Relaxed structures: VSn3SSe7

Sheets with different numbers of (100) layers were taken from layered VSn3SSe7, stacked as in the bulk. Indices refer to the conventional cell of the ordered crystal (Cm). Each sheet stands free in vacuum, and its atoms and in-plane lattice relaxed.

A sheet of VSn3SSe7 (Cm), 1 layer, spin-polarized, relaxed in rVV10:
12
Lattice="13.3624 0 0 0 3.76 0 0 0 16.3108" pbc="T T F"
Se 7.808 1.88 6.161
Se 11.258 0 6.302
Se 4.132 0 6.85
Se 1.496 1.88 6.754
Sn 6.681 0 7.782
Sn 10.009 1.88 7.864
Sn 0.003 0 8.12
V 3.364 1.88 8.59
S 8.859 0 9.294
Se 5.518 1.88 9.602
Se 12.097 1.88 9.68
Se 2.266 0 9.868

A sheet of VSn3SSe7 (Cm), 2 layers, spin-polarized, relaxed in rVV10:
24
Lattice="13.4118 0 0 0 3.7701 0 0 0 22.2461" pbc="T T F"
Se 7.83 1.885 6.182
Se 11.238 0 6.283
Se 1.472 1.885 6.65
Se 4.165 0 6.759
Sn 6.685 0 7.786
Sn 10.026 1.885 7.884
Sn 13.404 0 8.016
V 3.356 1.885 8.464
S 8.879 0 9.321
Se 5.475 1.885 9.564
Se 12.18 1.885 9.624
Se 2.275 0 9.757
Se 7.689 1.885 12.342
Se 11.133 0 12.467
Se 4.528 0 12.553
Se 1.075 1.885 12.617
V 6.632 0 13.641
Sn 9.966 1.885 14.09
Sn 13.285 0 14.215
Sn 3.275 1.885 14.345
Se 5.808 1.885 15.351
Se 8.512 0 15.478
S 12.126 1.885 15.644
Se 2.074 0 15.924
